Relaxed structures: Co3PtAl4

In Co3PtAl4, one Co atom in 12 (site 3 of 3) was replaced by Ni, Rh or Ir. All runs used one cell of 32 atoms, in which the atoms and the lattice relaxed.

Co3PtAl4 (P4/mmm), relaxed in SOGGA (VASP):
{"group": "P4/mmm", "cell": {"a": 3.968, "c": 6.089}, "sites": [["Al", "4i", 0, 0.5, 0.2355], ["Co", "1a", 0, 0, 0], ["Co", "1b", 0, 0, 0.5], ["Co", "1c", 0.5, 0.5, 0], ["Pt", "1d", 0.5, 0.5, 0.5]]}

Co3PtAl4 (P4/mmm), relaxed in r2SCAN+SOC (our DFT code):
{"group": "P4/mmm", "cell": {"a": 3.974, "c": 6.113}, "sites": [["Al", "4i", 0, 0.5, 0.2353], ["Co", "1a", 0, 0, 0], ["Co", "1b", 0, 0, 0.5], ["Co", "1c", 0.5, 0.5, 0], ["Pt", "1d", 0.5, 0.5, 0.5]]}

Ni substituting for Co (site 3 of 3) in Co3PtAl4 (P4/mmm), 1 in 12, relaxed in r2SCAN (our DFT code):
{"group": "I4/mmm", "cell": {"a": 7.952, "c": 12.26}, "sites": [["Al", "16n", 0, 0.2504, 0.119], ["Al", "16n", 0, 0.2507, 0.3832], ["Co", "2b", 0, 0, 0.5], ["Co", "4c", 0, 0.5, 0], ["Co", "8f", 0.25, 0.25, 0.25], ["Co", "8h", 0.2487, 0.2487, 0], ["Ni", "2a", 0, 0, 0], ["Pt", "4d", 0, 0.5, 0.25], ["Pt", "4e", 0, 0, 0.253]]}

Ni substituting for Co (site 3 of 3) in Co3PtAl4 (P4/mmm), 1 in 12, relaxed in PBEsol (our DFT code):
{"group": "I4/mmm", "cell": {"a": 7.939, "c": 12.268}, "sites": [["Al", "16n", 0, 0.2506, 0.1169], ["Al", "16n", 0, 0.2506, 0.381], ["Co", "2a", 0, 0, 0], ["Co", "4c", 0, 0.5, 0], ["Co", "8f", 0.25, 0.25, 0.25], ["Co", "8h", 0.2485, 0.2485, 0.5], ["Ni", "2b", 0, 0, 0.5], ["Pt", "4d", 0, 0.5, 0.25], ["Pt", "4e", 0, 0, 0.2475]]}

Ni substituting for Co (site 3 of 3) in Co3PtAl4 (P4/mmm), 1 in 12, relaxed in SOGGA (VASP):
{"group": "I4/mmm", "cell": {"a": 7.936, "c": 12.212}, "sites": [["Al", "16n", 0, 0.2505, 0.381], ["Al", "16n", 0, 0.2506, 0.117], ["Co", "2a", 0, 0, 0], ["Co", "4c", 0, 0.5, 0], ["Co", "8f", 0.25, 0.25, 0.25], ["Co", "8h", 0.2487, 0.2487, 0.5], ["Ni", "2b", 0, 0, 0.5], ["Pt", "4d", 0, 0.5, 0.25], ["Pt", "4e", 0, 0, 0.2475]]}

Ni substituting for Co (site 3 of 3) in Co3PtAl4 (P4/mmm), 1 in 12, relaxed in r2SCAN+SOC (our DFT code):
{"group": "I4/mmm", "cell": {"a": 7.948, "c": 12.263}, "sites": [["Al", "16n", 0, 0.2503, 0.3809], ["Al", "16n", 0, 0.2508, 0.1168], ["Co", "2a", 0, 0, 0], ["Co", "4c", 0, 0.5, 0], ["Co", "8f", 0.25, 0.25, 0.25], ["Co", "8h", 0.2486, 0.2486, 0.5], ["Ni", "2b", 0, 0, 0.5], ["Pt", "4d", 0, 0.5, 0.25], ["Pt", "4e", 0, 0, 0.2468]]}

Ni substituting for Co (site 3 of 3) in Co3PtAl4 (P4/mmm), 1 in 12, relaxed in HSE06 (our DFT code):
{"group": "I4/mmm", "cell": {"a": 7.894, "c": 12.339}, "sites": [["Al", "16n", 0, 0.2508, 0.3809], ["Al", "16n", 0, 0.2515, 0.1161], ["Co", "2a", 0, 0, 0], ["Co", "4c", 0, 0.5, 0], ["Co", "8f", 0.25, 0.25, 0.25], ["Co", "8h", 0.2483, 0.2483, 0.5], ["Ni", "2b", 0, 0, 0.5], ["Pt", "4d", 0, 0.5, 0.25], ["Pt", "4e", 0, 0, 0.2458]]}

Ni substituting for Co (site 3 of 3) in Co3PtAl4 (P4/mmm), 1 in 12, relaxed in HISS (our DFT code):
{"group": "I4/mmm", "cell": {"a": 7.871, "c": 12.234}, "sites": [["Al", "16n", 0, 0.2507, 0.3811], ["Al", "16n", 0, 0.2518, 0.1157], ["Co", "2a", 0, 0, 0], ["Co", "4c", 0, 0.5, 0], ["Co", "8f", 0.25, 0.25, 0.25], ["Co", "8h", 0.2483, 0.2483, 0.5], ["Ni", "2b", 0, 0, 0.5], ["Pt", "4d", 0, 0.5, 0.25], ["Pt", "4e", 0, 0, 0.2451]]}

Rh substituting for Co (site 3 of 3) in Co3PtAl4 (P4/mmm), 1 in 12, relaxed in r2SCAN (our DFT code):
{"group": "I4/mmm", "cell": {"a": 7.977, "c": 12.297}, "sites": [["Al", "16n", 0, 0.249, 0.1174], ["Al", "16n", 0, 0.2542, 0.3804], ["Co", "2a", 0, 0, 0], ["Co", "4c", 0, 0.5, 0], ["Co", "8f", 0.25, 0.25, 0.25], ["Co", "8h", 0.2486, 0.2486, 0], ["Pt", "4d", 0, 0.5, 0.25], ["Pt", "4e", 0, 0, 0.2503], ["Rh", "2b", 0, 0, 0.5]]}

Rh substituting for Co (site 3 of 3) in Co3PtAl4 (P4/mmm), 1 in 12, relaxed in PBEsol (our DFT code):
{"group": "I4/mmm", "cell": {"a": 7.966, "c": 12.289}, "sites": [["Al", "16n", 0, 0.2489, 0.1175], ["Al", "16n", 0, 0.2544, 0.3804], ["Co", "2a", 0, 0, 0], ["Co", "4c", 0, 0.5, 0], ["Co", "8f", 0.25, 0.25, 0.25], ["Co", "8h", 0.2487, 0.2487, 0], ["Pt", "4d", 0, 0.5, 0.25], ["Pt", "4e", 0, 0, 0.2507], ["Rh", "2b", 0, 0, 0.5]]}

Rh substituting for Co (site 3 of 3) in Co3PtAl4 (P4/mmm), 1 in 12, relaxed in SOGGA (VASP):
{"group": "I4/mmm", "cell": {"a": 7.96, "c": 12.242}, "sites": [["Al", "16n", 0, 0.2489, 0.3823], ["Al", "16n", 0, 0.2544, 0.1197], ["Co", "2b", 0, 0, 0.5], ["Co", "4c", 0, 0.5, 0], ["Co", "8f", 0.25, 0.25, 0.25], ["Co", "8h", 0.2488, 0.2488, 0.5], ["Pt", "4d", 0, 0.5, 0.25], ["Pt", "4e", 0, 0, 0.2491], ["Rh", "2a", 0, 0, 0]]}

Rh substituting for Co (site 3 of 3) in Co3PtAl4 (P4/mmm), 1 in 12, relaxed in r2SCAN+SOC (our DFT code):
{"group": "I4/mmm", "cell": {"a": 7.973, "c": 12.297}, "sites": [["Al", "16n", 0, 0.249, 0.1175], ["Al", "16n", 0, 0.2543, 0.3804], ["Co", "2a", 0, 0, 0], ["Co", "4c", 0, 0.5, 0], ["Co", "8f", 0.25, 0.25, 0.25], ["Co", "8h", 0.2485, 0.2485, 0], ["Pt", "4d", 0, 0.5, 0.25], ["Pt", "4e", 0, 0, 0.2503], ["Rh", "2b", 0, 0, 0.5]]}

Rh substituting for Co (site 3 of 3) in Co3PtAl4 (P4/mmm), 1 in 12, relaxed in HSE06 (our DFT code):
{"group": "I4/mmm", "cell": {"a": 7.944, "c": 12.283}, "sites": [["Al", "16n", 0, 0.2483, 0.117], ["Al", "16n", 0, 0.255, 0.3811], ["Co", "2a", 0, 0, 0], ["Co", "4c", 0, 0.5, 0], ["Co", "8f", 0.25, 0.25, 0.25], ["Co", "8h", 0.2483, 0.2483, 0], ["Pt", "4d", 0, 0.5, 0.25], ["Pt", "4e", 0, 0, 0.2523], ["Rh", "2b", 0, 0, 0.5]]}

Rh substituting for Co (site 3 of 3) in Co3PtAl4 (P4/mmm), 1 in 12, relaxed in HISS (our DFT code):
{"group": "I4/mmm", "cell": {"a": 7.913, "c": 12.208}, "sites": [["Al", "16n", 0, 0.2479, 0.3833], ["Al", "16n", 0, 0.2554, 0.1185], ["Co", "2b", 0, 0, 0.5], ["Co", "4c", 0, 0.5, 0], ["Co", "8f", 0.25, 0.25, 0.25], ["Co", "8h", 0.2484, 0.2484, 0.5], ["Pt", "4d", 0, 0.5, 0.25], ["Pt", "4e", 0, 0, 0.2466], ["Rh", "2a", 0, 0, 0]]}

Ir substituting for Co (site 3 of 3) in Co3PtAl4 (P4/mmm), 1 in 12, relaxed in r2SCAN (our DFT code):
{"group": "I4/mmm", "cell": {"a": 7.97, "c": 12.344}, "sites": [["Al", "16n", 0, 0.2489, 0.1174], ["Al", "16n", 0, 0.2549, 0.3799], ["Co", "2a", 0, 0, 0], ["Co", "4c", 0, 0.5, 0], ["Co", "8f", 0.25, 0.25, 0.25], ["Co", "8h", 0.2487, 0.2487, 0], ["Ir", "2b", 0, 0, 0.5], ["Pt", "4d", 0, 0.5, 0.25], ["Pt", "4e", 0, 0, 0.2499]]}

Ir substituting for Co (site 3 of 3) in Co3PtAl4 (P4/mmm), 1 in 12, relaxed in PBEsol (our DFT code):
{"group": "I4/mmm", "cell": {"a": 7.961, "c": 12.336}, "sites": [["Al", "16n", 0, 0.2488, 0.1174], ["Al", "16n", 0, 0.255, 0.3799], ["Co", "2a", 0, 0, 0], ["Co", "4c", 0, 0.5, 0], ["Co", "8f", 0.25, 0.25, 0.25], ["Co", "8h", 0.2489, 0.2489, 0], ["Ir", "2b", 0, 0, 0.5], ["Pt", "4d", 0, 0.5, 0.25], ["Pt", "4e", 0, 0, 0.2503]]}

Ir substituting for Co (site 3 of 3) in Co3PtAl4 (P4/mmm), 1 in 12, relaxed in SOGGA (VASP):
{"group": "I4/mmm", "cell": {"a": 7.956, "c": 12.286}, "sites": [["Al", "16n", 0, 0.2488, 0.1176], ["Al", "16n", 0, 0.2551, 0.3798], ["Co", "2a", 0, 0, 0], ["Co", "4c", 0, 0.5, 0], ["Co", "8f", 0.25, 0.25, 0.25], ["Co", "8h", 0.249, 0.249, 0], ["Ir", "2b", 0, 0, 0.5], ["Pt", "4d", 0, 0.5, 0.25], ["Pt", "4e", 0, 0, 0.2506]]}

Ir substituting for Co (site 3 of 3) in Co3PtAl4 (P4/mmm), 1 in 12, relaxed in r2SCAN+SOC (our DFT code):
{"group": "I4/mmm", "cell": {"a": 7.966, "c": 12.345}, "sites": [["Al", "16n", 0, 0.2489, 0.1174], ["Al", "16n", 0, 0.2549, 0.3799], ["Co", "2a", 0, 0, 0], ["Co", "4c", 0, 0.5, 0], ["Co", "8f", 0.25, 0.25, 0.25], ["Co", "8h", 0.2487, 0.2487, 0], ["Ir", "2b", 0, 0, 0.5], ["Pt", "4d", 0, 0.5, 0.25], ["Pt", "4e", 0, 0, 0.2502]]}

Ir substituting for Co (site 3 of 3) in Co3PtAl4 (P4/mmm), 1 in 12, relaxed in HSE06 (our DFT code):
{"group": "I4/mmm", "cell": {"a": 7.946, "c": 12.305}, "sites": [["Al", "16n", 0, 0.2477, 0.117], ["Al", "16n", 0, 0.2559, 0.3808], ["Co", "2a", 0, 0, 0], ["Co", "4c", 0, 0.5, 0], ["Co", "8f", 0.25, 0.25, 0.25], ["Co", "8h", 0.2484, 0.2484, 0], ["Ir", "2b", 0, 0, 0.5], ["Pt", "4d", 0, 0.5, 0.25], ["Pt", "4e", 0, 0, 0.2531]]}

Ir substituting for Co (site 3 of 3) in Co3PtAl4 (P4/mmm), 1 in 12, relaxed in HISS (our DFT code):
{"group": "I4/mmm", "cell": {"a": 7.923, "c": 12.21}, "sites": [["Al", "16n", 0, 0.2473, 0.1166], ["Al", "16n", 0, 0.2564, 0.3813], ["Co", "2a", 0, 0, 0], ["Co", "4c", 0, 0.5, 0], ["Co", "8f", 0.25, 0.25, 0.25], ["Co", "8h", 0.2485, 0.2485, 0], ["Ir", "2b", 0, 0, 0.5], ["Pt", "4d", 0, 0.5, 0.25], ["Pt", "4e", 0, 0, 0.2543]]}
